Relaxed structures: MoRu5

The amount of W in MoRu5 was varied, by putting it in place of one Mo atom in cells of 36 and 24 atoms. In each cell the atoms and the lattice relaxed.

MoRu5 (P-6m2), relaxed in HSE06:
{"group": "P-6m2", "cell": {"a": 2.702, "c": 25.736}, "sites": [["Mo", "2i", "2/3", "1/3", 0.332], ["Ru", "1e", "2/3", "1/3", 0], ["Ru", "1f", "2/3", "1/3", 0.5], ["Ru", "2h", "1/3", "2/3", 0.0823], ["Ru", "2h", "1/3", "2/3", 0.2459], ["Ru", "2h", "1/3", "2/3", 0.4179], ["Ru", "2i", "2/3", "1/3", 0.1634]]}

MoRu5 (P-6m2), relaxed in HSEsol:
{"group": "P-6m2", "cell": {"a": 2.686, "c": 25.583}, "sites": [["Mo", "2i", "2/3", "1/3", 0.332], ["Ru", "1e", "2/3", "1/3", 0], ["Ru", "1f", "2/3", "1/3", 0.5], ["Ru", "2h", "1/3", "2/3", 0.0823], ["Ru", "2h", "1/3", "2/3", 0.2458], ["Ru", "2h", "1/3", "2/3", 0.418], ["Ru", "2i", "2/3", "1/3", 0.1634]]}

W substituting for Mo in MoRu5 (P-6m2), 16.7% W, relaxed in r2SCAN (doubtful: differences from other cells or methods may come from unequal k-meshes, smearings or other settings):
{"group": "P31m", "cell": {"a": 4.714, "c": 25.926}, "sites": [["Mo", "1a", 0, 0, 0.3321], ["Mo", "2b", "1/3", "2/3", 0.332], ["Mo", "2b", "1/3", "2/3", 0.6679], ["Ru", "1a", 0, 0, 0], ["Ru", "1a", 0, 0, 0.1635], ["Ru", "1a", 0, 0, 0.5], ["Ru", "1a", 0, 0, 0.8365], ["Ru", "2b", "1/3", "2/3", 0.0001], ["Ru", "2b", "1/3", "2/3", 0.1635], ["Ru", "2b", "1/3", "2/3", 0.4998], ["Ru", "2b", "1/3", "2/3", 0.8367], ["Ru", "3c", 0, 0.6665, 0.4177], ["Ru", "3c", 0, 0.6666, 0.9179], ["Ru", "3c", 0, 0.6667, 0.0822], ["Ru", "3c", 0, 0.6667, 0.2459], ["Ru", "3c", 0, 0.6673, 0.7542], ["Ru", "3c", 0, 0.6673, 0.582], ["W", "1a", 0, 0, 0.668]]}

W substituting for Mo in MoRu5 (P-6m2), 16.7% W, relaxed in PBEsol (doubtful: differences from other cells or methods may come from unequal k-meshes, smearings or other settings):
{"group": "P31m", "cell": {"a": 4.691, "c": 25.826}, "sites": [["Mo", "1a", 0, 0, 0.6679], ["Mo", "2b", "1/3", "2/3", 0.3321], ["Mo", "2b", "1/3", "2/3", 0.668], ["Ru", "1a", 0, 0, 0.1636], ["Ru", "1a", 0, 0, 0.5], ["Ru", "1a", 0, 0, 0.8363], ["Ru", "1a", 0, 0, 0], ["Ru", "2b", "1/3", "2/3", 0.1635], ["Ru", "2b", "1/3", "2/3", 0.5002], ["Ru", "2b", "1/3", "2/3", 0.8363], ["Ru", "2b", "1/3", "2/3", 0.9999], ["Ru", "3c", 0, 0.6665, 0.5824], ["Ru", "3c", 0, 0.6666, 0.0821], ["Ru", "3c", 0, 0.6667, 0.9178], ["Ru", "3c", 0, 0.6667, 0.7539], ["Ru", "3c", 0, 0.667, 0.2459], ["Ru", "3c", 0, 0.6671, 0.418], ["W", "1a", 0, 0, 0.332]]}

W substituting for Mo in MoRu5 (P-6m2), 16.7% W, relaxed in HSE06:
{"group": "P31m", "cell": {"a": 4.684, "c": 25.724}, "sites": [["Mo", "1a", 0, 0, 0.3322], ["Mo", "2b", "1/3", "2/3", 0.332], ["Mo", "2b", "1/3", "2/3", 0.6679], ["Ru", "1a", 0, 0, 0], ["Ru", "1a", 0, 0, 0.1633], ["Ru", "1a", 0, 0, 0.5], ["Ru", "1a", 0, 0, 0.8368], ["Ru", "2b", "1/3", "2/3", 0.0001], ["Ru", "2b", "1/3", "2/3", 0.1633], ["Ru", "2b", "1/3", "2/3", 0.4997], ["Ru", "2b", "1/3", "2/3", 0.837], ["Ru", "3c", 0, 0.6665, 0.4175], ["Ru", "3c", 0, 0.6666, 0.9179], ["Ru", "3c", 0, 0.6667, 0.0823], ["Ru", "3c", 0, 0.6668, 0.2456], ["Ru", "3c", 0, 0.6671, 0.7546], ["Ru", "3c", 0, 0.6672, 0.5821], ["W", "1a", 0, 0, 0.668]]}

W substituting for Mo in MoRu5 (P-6m2), 16.7% W, relaxed in HSEsol:
{"group": "P31m", "cell": {"a": 4.656, "c": 25.569}, "sites": [["Mo", "1a", 0, 0, 0.3322], ["Mo", "2b", "1/3", "2/3", 0.332], ["Mo", "2b", "1/3", "2/3", 0.6679], ["Ru", "1a", 0, 0, 0], ["Ru", "1a", 0, 0, 0.1634], ["Ru", "1a", 0, 0, 0.5001], ["Ru", "1a", 0, 0, 0.8367], ["Ru", "2b", "1/3", "2/3", 0.0001], ["Ru", "2b", "1/3", "2/3", 0.1633], ["Ru", "2b", "1/3", "2/3", 0.4997], ["Ru", "2b", "1/3", "2/3", 0.837], ["Ru", "3c", 0, 0.6665, 0.4175], ["Ru", "3c", 0, 0.6666, 0.9179], ["Ru", "3c", 0, 0.6667, 0.0823], ["Ru", "3c", 0, 0.6668, 0.2455], ["Ru", "3c", 0, 0.667, 0.7546], ["Ru", "3c", 0, 0.6672, 0.5821], ["W", "1a", 0, 0, 0.668]]}

W substituting for Mo in MoRu5 (P-6m2), 25% W, relaxed in r2SCAN (doubtful: differences from other cells or methods may come from unequal k-meshes, smearings or other settings):
24
Lattice="2.722 0 0 -1.361 2.3574 0 0 0 51.8466" pbc="T T T"
Ru 0 1.572 2.116
Ru 1.361 0.786 4.224
Ru 0 1.572 6.36
W 1.361 0.786 8.604
Ru 0 1.572 10.846
Ru 1.361 0.786 12.974
Ru 0 1.572 15.102
Mo 1.361 0.786 17.329
Ru 0 1.572 19.559
Ru 1.361 0.786 21.693
Ru 0 1.572 23.803
Ru 1.361 0.786 25.928
Ru 0 1.572 28.053
Ru 1.361 0.786 30.162
Ru 0 1.572 32.297
Mo 1.361 0.786 34.528
Ru 0 1.572 36.755
Ru 1.361 0.786 38.883
Ru 0 1.572 41.01
Mo 1.361 0.786 43.237
Ru 0 1.572 45.469
Ru 1.361 0.786 47.603
Ru 0 1.572 49.712
Ru 1.361 0.786 51.838

W substituting for Mo in MoRu5 (P-6m2), 25% W, relaxed in PBEsol (doubtful: differences from other cells or methods may come from unequal k-meshes, smearings or other settings):
24
Lattice="2.709 0 0 -1.3545 2.3461 0 0 0 51.6398" pbc="T T T"
Ru 0 1.564 2.106
Ru 1.355 0.782 4.209
Ru 0 1.564 6.335
W 1.355 0.782 8.571
Ru 0 1.564 10.805
Ru 1.355 0.782 12.925
Ru 0 1.564 15.045
Mo 1.355 0.782 17.26
Ru 0 1.564 19.478
Ru 1.355 0.782 21.604
Ru 0 1.564 23.708
Ru 1.355 0.782 25.826
Ru 0 1.564 27.944
Ru 1.355 0.782 30.047
Ru 0 1.564 32.174
Mo 1.355 0.782 34.392
Ru 0 1.564 36.607
Ru 1.355 0.782 38.727
Ru 0 1.564 40.846
Mo 1.355 0.782 43.061
Ru 0 1.564 45.28
Ru 1.355 0.782 47.406
Ru 0 1.564 49.51
Ru 1.355 0.782 51.628

W substituting for Mo in MoRu5 (P-6m2), 25% W, relaxed in HSE06:
24
Lattice="2.7042 0 0 -1.3521 2.3419 0 0 0 51.484" pbc="T T T"
Ru 0 1.561 2.105
Ru 1.352 0.781 4.194
Ru 0 1.561 6.314
W 1.352 0.781 8.544
Ru 0 1.561 10.782
Ru 1.352 0.781 12.888
Ru 0 1.561 14.995
Mo 1.352 0.781 17.211
Ru 0 1.561 19.419
Ru 1.352 0.781 21.541
Ru 0 1.561 23.63
Ru 1.352 0.781 25.748
Ru 0 1.561 27.866
Ru 1.352 0.781 29.955
Ru 0 1.561 32.077
Mo 1.352 0.781 34.285
Ru 0 1.561 36.503
Ru 1.352 0.781 38.609
Ru 0 1.561 40.717
Mo 1.352 0.781 42.933
Ru 0 1.561 45.144
Ru 1.352 0.781 47.265
Ru 0 1.561 49.352
Ru 1.352 0.781 51.472

W substituting for Mo in MoRu5 (P-6m2), 25% W, relaxed in HSEsol:
24
Lattice="2.6871 0 0 -1.3435 2.3271 0 0 0 51.1912" pbc="T T T"
Ru 0 1.551 2.092
Ru 1.344 0.776 4.169
Ru 0 1.551 6.276
W 1.344 0.776 8.495
Ru 0 1.551 10.723
Ru 1.344 0.776 12.815
Ru 0 1.551 14.91
Mo 1.344 0.776 17.114
Ru 0 1.551 19.311
Ru 1.344 0.776 21.419
Ru 0 1.551 23.496
Ru 1.344 0.776 25.602
Ru 0 1.551 27.708
Ru 1.344 0.776 29.785
Ru 0 1.551 31.893
Mo 1.344 0.776 34.09
Ru 0 1.551 36.296
Ru 1.344 0.776 38.39
Ru 0 1.551 40.484
Mo 1.344 0.776 42.689
Ru 0 1.551 44.888
Ru 1.344 0.776 46.995
Ru 0 1.551 49.072
Ru 1.344 0.776 51.178
